Relaxed structures: WPt6In

In WPt6In, one In atom in 4 was replaced by Ga, Cd or Sn. All runs used one cell of 32 atoms, in which the atoms and the lattice relaxed.

WPt6In (P4/mmm), relaxed in HSE06:
{"group": "P4/mmm", "cell": {"a": 3.954, "c": 8.003}, "sites": [["In", "1b", 0, 0, 0.5], ["Pt", "1c", 0.5, 0.5, 0], ["Pt", "1d", 0.5, 0.5, 0.5], ["Pt", "4i", 0, 0.5, 0.2357], ["W", "1a", 0, 0, 0]]}

Ga substituting for In in WPt6In (P4/mmm), 1 in 4, relaxed in r2SCAN:
{"group": "I4/mmm", "cell": {"a": 7.902, "c": 16.014}, "sites": [["Ga", "2a", 0, 0, 0], ["In", "2b", 0, 0, 0.5], ["In", "4c", 0, 0.5, 0], ["Pt", "8f", 0.25, 0.25, 0.25], ["Pt", "8h", 0.2409, 0.2409, 0], ["Pt", "16n", 0, 0.2482, 0.1316], ["Pt", "16n", 0, 0.2503, 0.3695], ["W", "4d", 0, 0.5, 0.25], ["W", "4e", 0, 0, 0.2508]]}

Ga substituting for In in WPt6In (P4/mmm), 1 in 4, relaxed in PBEsol:
{"group": "I4/mmm", "cell": {"a": 7.867, "c": 15.922}, "sites": [["Ga", "2a", 0, 0, 0], ["In", "2b", 0, 0, 0.5], ["In", "4c", 0, 0.5, 0], ["Pt", "8f", 0.25, 0.25, 0.25], ["Pt", "8h", 0.2417, 0.2417, 0], ["Pt", "16n", 0, 0.2481, 0.1313], ["Pt", "16n", 0, 0.2504, 0.3695], ["W", "4d", 0, 0.5, 0.25], ["W", "4e", 0, 0, 0.2507]]}

Ga substituting for In in WPt6In (P4/mmm), 1 in 4, relaxed in HSE06:
{"group": "I4/mmm", "cell": {"a": 7.88, "c": 15.981}, "sites": [["Ga", "2a", 0, 0, 0], ["In", "2b", 0, 0, 0.5], ["In", "4c", 0, 0.5, 0], ["Pt", "8f", 0.25, 0.25, 0.25], ["Pt", "8h", 0.2413, 0.2413, 0], ["Pt", "16n", 0, 0.2481, 0.1318], ["Pt", "16n", 0, 0.2504, 0.3691], ["W", "4d", 0, 0.5, 0.25], ["W", "4e", 0, 0, 0.2508]]}

Cd substituting for In in WPt6In (P4/mmm), 1 in 4, relaxed in r2SCAN:
{"group": "I4/mmm", "cell": {"a": 7.932, "c": 16.007}, "sites": [["Cd", "2a", 0, 0, 0], ["In", "2b", 0, 0, 0.5], ["In", "4c", 0, 0.5, 0], ["Pt", "8f", 0.25, 0.25, 0.25], ["Pt", "8h", 0.2484, 0.2484, 0.5], ["Pt", "16n", 0, 0.2498, 0.3679], ["Pt", "16n", 0, 0.2505, 0.1317], ["W", "4d", 0, 0.5, 0.25], ["W", "4e", 0, 0, 0.2488]]}

Cd substituting for In in WPt6In (P4/mmm), 1 in 4, relaxed in PBEsol:
{"group": "I4/mmm", "cell": {"a": 7.895, "c": 15.91}, "sites": [["Cd", "2a", 0, 0, 0], ["In", "2b", 0, 0, 0.5], ["In", "4c", 0, 0.5, 0], ["Pt", "8f", 0.25, 0.25, 0.25], ["Pt", "8h", 0.2488, 0.2488, 0.5], ["Pt", "16n", 0, 0.2498, 0.3682], ["Pt", "16n", 0, 0.2503, 0.1314], ["W", "4d", 0, 0.5, 0.25], ["W", "4e", 0, 0, 0.249]]}

Cd substituting for In in WPt6In (P4/mmm), 1 in 4, relaxed in HSE06:
{"group": "I4/mmm", "cell": {"a": 7.909, "c": 15.984}, "sites": [["Cd", "2a", 0, 0, 0], ["In", "2b", 0, 0, 0.5], ["In", "4c", 0, 0.5, 0], ["Pt", "8f", 0.25, 0.25, 0.25], ["Pt", "8h", 0.2482, 0.2482, 0.5], ["Pt", "16n", 0, 0.2498, 0.3675], ["Pt", "16n", 0, 0.2506, 0.1321], ["W", "4d", 0, 0.5, 0.25], ["W", "4e", 0, 0, 0.2486]]}

Sn substituting for In in WPt6In (P4/mmm), 1 in 4, relaxed in r2SCAN:
{"group": "I4/mmm", "cell": {"a": 7.929, "c": 16.069}, "sites": [["In", "2b", 0, 0, 0.5], ["In", "4c", 0, 0.5, 0], ["Pt", "8f", 0.25, 0.25, 0.25], ["Pt", "8h", 0.2482, 0.2482, 0], ["Pt", "16n", 0, 0.2498, 0.3685], ["Pt", "16n", 0, 0.2499, 0.1323], ["Sn", "2a", 0, 0, 0], ["W", "4d", 0, 0.5, 0.25], ["W", "4e", 0, 0, 0.251]]}

Sn substituting for In in WPt6In (P4/mmm), 1 in 4, relaxed in PBEsol:
{"group": "I4/mmm", "cell": {"a": 7.894, "c": 15.98}, "sites": [["In", "2b", 0, 0, 0.5], ["In", "4c", 0, 0.5, 0], ["Pt", "8f", 0.25, 0.25, 0.25], ["Pt", "8h", 0.2485, 0.2485, 0], ["Pt", "16n", 0, 0.2498, 0.3686], ["Pt", "16n", 0, 0.2499, 0.132], ["Sn", "2a", 0, 0, 0], ["W", "4d", 0, 0.5, 0.25], ["W", "4e", 0, 0, 0.2508]]}

Sn substituting for In in WPt6In (P4/mmm), 1 in 4, relaxed in HSE06:
{"group": "I4/mmm", "cell": {"a": 7.906, "c": 16.037}, "sites": [["In", "2b", 0, 0, 0.5], ["In", "4c", 0, 0.5, 0], ["Pt", "8f", 0.25, 0.25, 0.25], ["Pt", "8h", 0.2479, 0.2479, 0], ["Pt", "16n", 0, 0.2497, 0.3682], ["Pt", "16n", 0, 0.2499, 0.1326], ["Sn", "2a", 0, 0, 0], ["W", "4d", 0, 0.5, 0.25], ["W", "4e", 0, 0, 0.2511]]}
